Relaxed structures: In6PAs5

One point defect at a time was put into In6PAs5: In vacancy (site 1 of 6); P-on-As antisite (site 2 of 5). The perfect cell has 36 atoms. Its lattice was held, and the atoms relaxed.

A neutral In vacancy (site 1 of 6) in In6PAs5 (P3m1), 36-atom cell, relaxed in PBE (GPAW):
{"group": "P31m", "cell": {"a": 7.497, "c": 21.364}, "sites": [["As", "1a", 0, 0, 0.4375], ["As", "1a", 0, 0, 0.7935], ["As", "2b", "1/3", "2/3", 0.4544], ["As", "2b", "1/3", "2/3", 0.7912], ["As", "3c", 0, 0.2957, 0.2948], ["As", "3c", 0, 0.3305, 0.6214], ["As", "3c", 0, 0.335, 0.9623], ["In", "1a", 0, 0, 0.0055], ["In", "1a", 0, 0, 0.6673], ["In", "2b", "1/3", "2/3", 0.0082], ["In", "2b", "1/3", "2/3", 0.327], ["In", "2b", "1/3", "2/3", 0.6642], ["In", "3c", 0, 0.319, 0.4936], ["In", "3c", 0, 0.33, 0.1694], ["In", "3c", 0, 0.335, 0.8362], ["P", "1a", 0, 0, 0.1263], ["P", "2b", "1/3", "2/3", 0.1297]]}

A neutral P-on-As antisite (site 2 of 5) in In6PAs5 (P3m1), 36-atom cell, relaxed in PBE (GPAW):
{"group": "P31m", "cell": {"a": 7.497, "c": 21.364}, "sites": [["As", "1a", 0, 0, 0.7932], ["As", "2b", "1/3", "2/3", 0.4567], ["As", "2b", "1/3", "2/3", 0.7917], ["As", "3c", 0, 0.3315, 0.6234], ["As", "3c", 0, 0.3317, 0.2892], ["As", "3c", 0, 0.3339, 0.9609], ["In", "1a", 0, 0, 0.0037], ["In", "1a", 0, 0, 0.3343], ["In", "1a", 0, 0, 0.668], ["In", "2b", "1/3", "2/3", 0.0046], ["In", "2b", "1/3", "2/3", 0.3313], ["In", "2b", "1/3", "2/3", 0.6659], ["In", "3c", 0, 0.3253, 0.4977], ["In", "3c", 0, 0.3324, 0.1635], ["In", "3c", 0, 0.3343, 0.8354], ["P", "1a", 0, 0, 0.1251], ["P", "1a", 0, 0, 0.4563], ["P", "2b", "1/3", "2/3", 0.126]]}
